Ba3IrCr2O9 (P63/mmc)

The starting structure is that of BaIrO3 (C2/c), with the Ir on one of its sites replaced by Cr.

VASP relaxed the atoms and the lattice in PBE+U, with PBE PAW potentials (O, Cr_pv, Ba_sv_GW, Ir), a 520 eV cutoff, Gaussian smearing of 0.05 eV, U = 3.7 eV on Cr d and 5×5×2 k-points along the computed cell's own vectors. r2SCAN was run once at that geometry, with no U, from the same starting spins. Its potential for Cr has the 3p shell in the core. The spins are collinear and spin–orbit coupling is left out, so no moment has an orbital part. An atom's moment is the part within a sphere round it, so the atoms' moments needn't add up to the cell's. In a test, such moments on V to Ni lay typically 0.2 to 0.4 μB from measured ordered moments. In a test, a search of spin orders like the one below ended with antiparallel spins for three in four known antiferromagnets, and with parallel ones for seven in eight ferromagnets.

Computing times, on virtual CPUs of a shared Intel Xeon server
Method | k-points | Work | Runs | Total CPU time
PBE+U (VASP) | 5×5×2 | 1 cell of 30 atoms, relaxed | 6 | 7 h
r2SCAN (VASP) | 5×5×2 | 1 cell of 30 atoms, fixed geometry | 1 | 3.9 h
A total includes any relaxation, mostly from another method's geometry, and further runs for band edges, spin states, other properties or references, whose cells and meshes can differ.

The PBE+U formation energy is against the pure elements, each relaxed by the same method but with no U on Cr. It includes the fitted corrections of Wang et al. (2021) that the Materials Project uses: −0.687 eV for each O and −1.999 eV for each Cr. In a test on known compounds, such values lay typically 0.05 eV per atom from measured enthalpies, and over 0.18 in one case of ten. It doesn't show whether the crystal is stable against other compounds.

The crystal is hexagonal (P63/mmc). Its 30-atom cell in fractional coordinates:
a, b, c = 5.763, 5.763, 14.108 Å; α, β, γ = 90°, 90°, 120°
O 0.3236 0.1618 0.9209
O 0.8382 0.6764 0.5791
O 0.6764 0.8382 0.0791
O 0.1618 0.3236 0.4209
O 0.8382 0.1618 0.5791
O 0.8382 0.1618 0.9209
O 0.1618 0.8382 0.4209
O 0.1618 0.8382 0.0791
O 0.8382 0.6764 0.9209
O 0.3236 0.1618 0.5791
O 0.1618 0.3236 0.0791
O 0.6764 0.8382 0.4209
O 0.4841 0.5159 0.25
O 0.5159 0.4841 0.75
O 0.0319 0.5159 0.25
O 0.4841 0.9681 0.25
O 0.9681 0.4841 0.75
O 0.5159 0.0319 0.75
Cr 0.6667 0.3333 0.6586
Cr 0.6667 0.3333 0.8414
Cr 0.3333 0.6667 0.3414
Cr 0.3333 0.6667 0.1586
Ba 0 0 0.25
Ba 0 0 0.75
Ba 0.6667 0.3333 0.4004
Ba 0.6667 0.3333 0.0996
Ba 0.3333 0.6667 0.5996
Ba 0.3333 0.6667 0.9004
Ir 0 0 0.5
Ir 0 0 0

Spin moments in μB, in the same order of atoms:
PBE+U: 0.16 −0.16 0.16 −0.16 −0.16 0.16 −0.16 0.16 0.16 −0.16 0.16 −0.16 0.00 0.00 0.00 0.00 0.00 0.00 2.78 −2.78 2.78 −2.78 0.00 0.00 −0.01 0.01 −0.01 0.01 −1.34 1.34
r2SCAN: 0.14 −0.14 0.14 −0.14 −0.14 0.14 −0.14 0.14 0.14 −0.14 0.14 −0.14 0.00 0.00 0.00 0.00 0.00 0.00 2.60 −2.60 2.60 −2.60 0.00 0.00 0.00 0.00 0.00 0.00 −1.32 1.32

Property | Method and value
Net spin moment of the 30-atom cell | PBE+U gives 0.00 μB, r2SCAN gives 0.00 μB
Formation energy | PBE+U gives −2.463 eV/atom
Volume | PBE+U gives 13.53 Å³ per atom

In PBE+U the state given has antiparallel spins that cancel, and a gap at the computed k-points. Its spins started with sizes of 4 μB on Cr and 1 μB on Ir. The crystal was first relaxed from a start with parallel spins, and two other patterns of signs were then tried at that geometry. The lower lay 193 meV per atom of Cr or Ir below the first state, so it was relaxed in its turn and is the one given. The first had parallel spins, with a net moment of 15.90 μB for this cell. An order that wasn't tried may lie lower. The relaxation kept the symmetry of the atoms and their starting spins. Any distortions of under 0.02 Å were then averaged out. The crystal started in the space group C2/c and ended in P63/mmc. That change may belong to this one state at 0 K, and need not be seen in a sample.